Tetragonal MoCr5Al2 from first principles

MoCr5Al2 was derived from MoCr5Ga2 (P-4m2) by replacing Ga by Al.

VASP relaxed the cell in r2SCAN, with PBE PAW potentials (Al, Cr, Mo_sv), a 450 eV cutoff, Gaussian smearing of 0.1 eV. A copy was also relaxed with PBEsol (VASP), the machine-learned potential MACE-MPA-0 and TM (VASP).

Computing times, on virtual CPUs of a shared Intel Xeon server
Method | k-points | One run
r2SCAN (VASP) | 8×8×8 | not given
r2SCAN (GPAW) | 8×8×8 | 3.3 min on 8 CPUs
PBEsol (VASP) | 8×8×8 | not given
LAK (VASP) | 8×8×8 | not given
TM (VASP) | 8×8×8 | not given
MACE-MPA-0 | n/a | under 1 s on 1 CPU
One run is the wall time to compute the 8-atom cell from scratch, at fixed geometry with those k-points, plus any analysis of its bands, orbitals and charges, which differs between methods.

The properties listed below are for a state with no moment on Cr. TM is Tao and Mo's meta-GGA, which comes from an expansion of the density matrix. The density of states is a broadened average over interpolated bands, and can be 20% or more from the value at the Fermi level itself. The k-mesh alone can make changes of about 3% in the density of states, so its trend here is hardly resolved.

{"space_group": "P-4m2 (No. 115)", "abc_angstrom": [4.621, 4.621, 4.655], "angles": [90, 90, 90], "sites": [["Cr", "1d", 0, 0, 0.5], ["Cr", "4k", 0.2554, 0.5, 0.244], ["Al", "2g", 0.5, 0, 0.2649], ["Mo", "1a", 0, 0, 0]]}

At 0 K, MACE-MPA-0 finds no imaginary vibration in a supercell of 64 atoms. In r2SCAN it is unstable against its elements.

Property | r2SCAN | PBEsol | MACE-MPA-0 | TM
Formation energy (eV/atom) | 0.100 | −0.074 | −0.046 | −0.031
Volume per atom (Å³) | 12.43 | 12.31 | 12.86 | 12.37
Bulk modulus (GPa) | n/a | n/a | 182 | n/a
Density of states within 0.4 eV of E_F (states/eV per atom) | 0.63 | 0.65 | n/a | 0.66

It has no band gap in r2SCAN, and the states at the Fermi level are mainly Cr d.